Relaxed structures: CaScCu2Ge2

Films of CaScCu2Ge2 with (11-20) faces were cut to different thicknesses. Each has the bulk's composition, and bare surfaces. Indices refer to the conventional cell of the ordered crystal (P-3m1). The in-plane lattice was held at the bulk's, and all atoms relaxed.

The (11-20) surface of CaScCu2Ge2 (P-3m1), 4.2 Å film, relaxed in r2SCAN:
12
Lattice="7.0963 0 0 0 7.2978 0 0 0 15.0986" pbc="T T F"
Cu 4.473 0.954 6.421
Cu 2.624 6.344 6.421
Ge 2.023 1.421 6.548
Sc 3.548 3.649 6.51
Ge 5.073 5.877 6.548
Ca 0 3.649 6.919
Ca 0 0 8.18
Sc 3.548 0 8.589
Ge 5.073 2.228 8.55
Ge 2.023 5.069 8.55
Cu 2.624 2.695 8.678
Cu 4.473 4.603 8.678

The (11-20) surface of CaScCu2Ge2 (P-3m1), 4.2 Å film, relaxed in PBEsol:
12
Lattice="6.9658 0 0 0 7.2697 0 0 0 15.0986" pbc="T T F"
Cu 4.439 0.97 6.443
Cu 2.527 6.3 6.443
Ge 1.986 1.398 6.535
Sc 3.483 3.635 6.496
Ge 4.98 5.872 6.535
Ca 0 3.635 6.881
Ca 0 0 8.217
Sc 3.483 0 8.603
Ge 4.98 2.237 8.563
Ge 1.986 5.033 8.563
Cu 2.527 2.665 8.656
Cu 4.439 4.605 8.656

The (11-20) surface of CaScCu2Ge2 (P-3m1), 6.3 Å film, relaxed in r2SCAN:
18
Lattice="7.0963 0 0 0 7.2978 0 0 0 17.1971" pbc="T T F"
Ca 0 3.649 6.3
Ge 2.194 1.329 6.395
Ge 4.902 5.968 6.395
Cu 4.73 1.07 6.579
Cu 2.366 6.228 6.579
Sc 3.548 3.649 6.923
Ca 0 0 8.599
Sc 3.548 0 8.599
Cu 1.684 2.422 8.599
Ge 5.483 2.437 8.599
Ge 1.614 4.861 8.599
Cu 5.412 4.876 8.599
Sc 3.548 3.649 10.274
Cu 4.73 1.07 10.619
Cu 2.366 6.228 10.619
Ge 2.194 1.329 10.802
Ge 4.902 5.968 10.802
Ca 0 3.649 10.897

The (11-20) surface of CaScCu2Ge2 (P-3m1), 6.3 Å film, relaxed in PBEsol:
18
Lattice="6.9658 0 0 0 7.2697 0 0 0 17.1971" pbc="T T F"
Ca 0 3.635 6.219
Ge 2.169 1.307 6.433
Ge 4.797 5.963 6.433
Cu 4.707 1.111 6.619
Cu 2.258 6.159 6.619
Sc 3.483 3.635 6.98
Ca 0 0 8.599
Sc 3.483 0 8.599
Cu 1.527 2.414 8.599
Ge 5.503 2.447 8.599
Ge 1.463 4.823 8.599
Cu 5.438 4.855 8.599
Sc 3.483 3.635 10.217
Cu 4.707 1.111 10.578
Cu 2.258 6.159 10.578
Ge 2.169 1.307 10.764
Ge 4.797 5.963 10.764
Ca 0 3.635 10.978

The (11-20) surface of CaScCu2Ge2 (P-3m1), 8.4 Å film, relaxed in r2SCAN:
24
Lattice="7.0963 0 0 0 7.2978 0 0 0 19.2957" pbc="T T F"
Ca 0 3.649 6.334
Ge 2.138 1.377 6.501
Ge 4.959 5.921 6.501
Cu 4.538 0.981 6.647
Cu 2.559 6.317 6.647
Sc 3.548 3.649 6.982
Ca 0 0 8.179
Ge 5.412 2.375 8.544
Ge 1.684 4.922 8.544
Cu 1.617 2.481 8.666
Cu 5.479 4.817 8.666
Sc 3.548 0 8.911
Sc 3.548 3.649 10.385
Cu 5.479 1.168 10.63
Cu 1.617 6.129 10.63
Ge 1.684 1.273 10.752
Ge 5.412 6.024 10.752
Ca 0 3.649 11.116
Sc 3.548 0 12.314
Cu 2.559 2.668 12.649
Cu 4.538 4.63 12.649
Ge 4.959 2.272 12.795
Ge 2.138 5.026 12.795
Ca 0 0 12.961

The (11-20) surface of CaScCu2Ge2 (P-3m1), 8.4 Å film, relaxed in PBEsol:
24
Lattice="6.9658 0 0 0 7.2697 0 0 0 19.2957" pbc="T T F"
Ca 0 3.635 6.272
Ge 2.115 1.368 6.532
Ge 4.851 5.902 6.532
Cu 4.504 1.005 6.686
Cu 2.462 6.265 6.686
Sc 3.483 3.635 7.055
Ca 0 0 8.138
Ge 5.397 2.38 8.564
Ge 1.569 4.89 8.564
Cu 1.463 2.477 8.665
Cu 5.503 4.792 8.665
Sc 3.483 0 8.929
Sc 3.483 3.635 10.367
Cu 5.503 1.158 10.63
Cu 1.463 6.112 10.63
Ge 1.569 1.255 10.732
Ge 5.397 6.015 10.732
Ca 0 3.635 11.158
Sc 3.483 0 12.24
Cu 2.462 2.63 12.61
Cu 4.504 4.64 12.61
Ge 4.851 2.267 12.764
Ge 2.115 5.003 12.764
Ca 0 0 13.024
